Er2BiTe (R-3m)

This crystal was derived from Y2BiTe (R-3m) by replacing Y by Er.

Structure relaxed by PBEsol in our DFT code. Also run on that structure: all-electron WC (FLEUR). Relaxed separately: the hybrid HSE06 (our DFT code) and the machine-learned potential SevenNet-l3i5.

Computing times, on virtual CPUs of a shared AMD EPYC server
Method | k-points | One run
PBEsol (our DFT code) | 9×9×9 | 87 s on 2 CPUs
WC (FLEUR) | 9×9×9 | not given
r2SCAN (VASP) | 9×9×9 | not given
HSE06 (our DFT code) | 7×7×7 | 2.4 min on 12 CPUs
SevenNet-l3i5 | n/a | under 1 s on 1 CPU
One run is the wall time to compute the 4-atom cell from scratch, at fixed geometry with those k-points, plus any analysis of its bands, orbitals and charges, which differs between methods.

PBEsol: Without U the 4f levels lie too near the Fermi level. HSE06: An open 4f shell can settle in one of several states, which need not be the lowest. WC: The open 4f shell is treated as ordinary bands, which puts it at or too near the Fermi level, so gaps aren't realistic. The Fermi velocity is from interpolated bands, which at times puts it 10 to 20% too low. HSE06 tends to make a metal's bands too wide and its moments too large, so a GGA is often nearer to measurement. The density of states is a broadened average over interpolated bands, and can be 20% or more from the value at the Fermi level itself. Bulk Er2BiTe was computed with parallel spins. At its relaxed geometry under PBEsol, the lower of two antiparallel starts ends within 15 meV per magnetic atom, so the true order is left open.

The crystal is trigonal, R-3m (No. 166, hexagonal axes), with a = 4.413 Å, c = 21.669 Å. Its sites are Er 6c (0, 0, 0.2514); Te 3b (0, 0, 1/2); Bi 3a (0, 0, 0).

At 0 K, SevenNet-l3i5 finds it unstable, with imaginary vibration in a supercell of 16 atoms (down to 43i cm⁻¹).

Property | Method and value
Formation energy (eV/atom) | PBEsol gives −1.288, SevenNet-l3i5 gives −1.040
Spin moment per atom (μB) | PBEsol gives 1.25, HSE06 gives 1.51, WC gives 1.23
Volume per atom (Å³) | PBEsol gives 30.46, HSE06 gives 29.58, SevenNet-l3i5 gives 29.87
Bulk modulus (GPa) | SevenNet-l3i5 gives 53
Density of states at E_F (states/eV per atom) | PBEsol gives 3.80, HSE06 gives 0.39, WC gives 9.11
Mean Fermi velocity (10⁵ m/s) | PBEsol gives 0.3, WC gives 0.2

It has no band gap in PBEsol, and the states at the Fermi level are mainly Er f. It has none in HSE06 either.